Relaxed structures: Nb3S4

In Nb3S4, one Nb atom in 12 was replaced by Ni or Ir. All runs used one cell of 28 atoms, in which the atoms and the lattice relaxed.

Ni substituting for Nb in Nb3S4 (P63/m), 1 in 12, relaxed in r2SCAN:
28
Lattice="0 0 6.8051 9.613 -0.0291 0 4.7817 8.3876 0" pbc="T T T"
Ni 4.184 0.361 0.851
S 6.379 0.477 0.851
S 1.928 2.505 0.851
Nb 6.693 3.162 0.851
Nb 3.554 4.347 0.851
S 5.897 5.502 0.851
S 9.626 5.581 0.851
Nb 7.68 5.264 2.515
S 4.775 2.813 2.562
S 8.455 2.904 2.551
Nb 10.846 4.073 2.563
S 12.481 5.951 2.567
Nb 10.297 7.391 2.637
S 7.888 7.889 2.561
S 6.552 0.52 4.253
Nb 4.112 0.928 4.253
S 1.94 2.46 4.253
Nb 6.694 3.193 4.253
Nb 3.577 4.338 4.253
S 5.942 5.54 4.253
S 9.602 5.537 4.253
S 4.775 2.813 5.944
Nb 10.846 4.073 5.944
S 12.481 5.951 5.94
Nb 10.297 7.391 5.87
S 7.888 7.889 5.945
S 8.455 2.904 5.955
Nb 7.68 5.264 5.991

Ni substituting for Nb in Nb3S4 (P63/m), 1 in 12, relaxed in PBEsol:
28
Lattice="0 0 6.673 9.5402 -0.0461 0 4.7303 8.2977 0" pbc="T T T"
Ni 4.126 0.392 0.834
S 6.323 0.496 0.834
S 1.938 2.458 0.834
Nb 6.627 3.102 0.834
Nb 3.549 4.296 0.834
S 5.837 5.429 0.834
S 9.551 5.514 0.834
S 4.725 2.757 2.49
S 8.401 2.872 2.507
Nb 10.736 4.016 2.518
Nb 7.64 5.231 2.467
S 12.366 5.876 2.518
S 7.801 7.789 2.517
Nb 10.206 7.28 2.572
S 6.499 0.506 4.171
Nb 4.078 0.952 4.171
S 1.935 2.417 4.171
Nb 6.611 3.116 4.171
Nb 3.571 4.277 4.171
S 5.874 5.455 4.171
S 9.514 5.47 4.171
S 8.401 2.872 5.834
Nb 10.736 4.016 5.824
S 12.366 5.876 5.823
Nb 10.206 7.28 5.77
S 7.801 7.789 5.824
S 4.725 2.757 5.851
Nb 7.64 5.231 5.874

Ir substituting for Nb in Nb3S4 (P63/m), 1 in 12, relaxed in r2SCAN:
28
Lattice="0 0 6.7735 9.635 0.0421 0 4.8539 8.439 0" pbc="T T T"
S 6.477 0.506 0.847
Ir 4.117 0.634 0.847
S 2.021 2.475 0.847
Nb 6.772 3.233 0.847
Nb 3.586 4.387 0.847
S 5.929 5.56 0.847
S 9.672 5.655 0.847
S 4.842 2.865 2.546
S 8.533 2.956 2.539
Nb 10.936 4.134 2.519
Nb 7.722 5.302 2.493
S 12.52 6.055 2.558
Nb 10.341 7.506 2.607
S 7.902 7.949 2.568
S 6.564 0.545 4.233
Nb 4.117 0.934 4.233
S 1.979 2.468 4.233
Nb 6.757 3.245 4.233
Nb 3.606 4.362 4.233
S 5.986 5.589 4.233
S 9.669 5.609 4.233
S 4.842 2.865 5.921
S 8.533 2.956 5.928
Nb 10.936 4.134 5.948
S 12.52 6.055 5.909
Nb 10.341 7.506 5.86
S 7.902 7.949 5.899
Nb 7.722 5.302 5.974

Ir substituting for Nb in Nb3S4 (P63/m), 1 in 12, relaxed in PBEsol:
28
Lattice="0 0 6.6919 9.5237 0.0254 0 4.7838 8.2997 0" pbc="T T T"
S 6.401 0.502 0.836
Ir 4.038 0.675 0.836
S 1.999 2.42 0.836
Nb 6.682 3.147 0.836
Nb 3.564 4.32 0.836
S 5.855 5.466 0.836
S 9.555 5.562 0.836
S 4.775 2.794 2.49
S 8.439 2.891 2.513
Nb 10.776 4.06 2.492
Nb 7.65 5.236 2.467
S 12.376 5.947 2.533
S 7.788 7.81 2.548
Nb 10.212 7.342 2.566
S 6.488 0.529 4.182
Nb 4.062 0.959 4.182
S 1.943 2.414 4.182
Nb 6.653 3.142 4.182
Nb 3.588 4.272 4.182
S 5.901 5.482 4.182
S 9.544 5.502 4.182
S 12.376 5.947 5.832
Nb 10.212 7.342 5.799
S 7.788 7.81 5.817
S 4.775 2.794 5.875
S 8.439 2.891 5.852
Nb 10.776 4.06 5.873
Nb 7.65 5.236 5.898
